Relaxed structures: RbAuI3

In RbAuI3, a fraction x of the I atoms was replaced by Br. Every composition used one cell of 10 atoms with 6 of these sites, and the atoms and the lattice relaxed.

RbAuBr3 (C2/m), relaxed in PBEsol (doubtful):
{"group": "C2/m", "cell": {"a": 12.711, "b": 7.343, "c": 7.966, "beta": 119.48}, "sites": [["Au", "2a", 0, 0, 0], ["Au", "2d", 0, 0.5, 0.5], ["Br", "4i", 0.2192, 0.5, 0.6541], ["Br", "8j", 0.029, 0.238, 0.8053], ["Rb", "4i", 0.2307, 0.5, 0.2271]]}
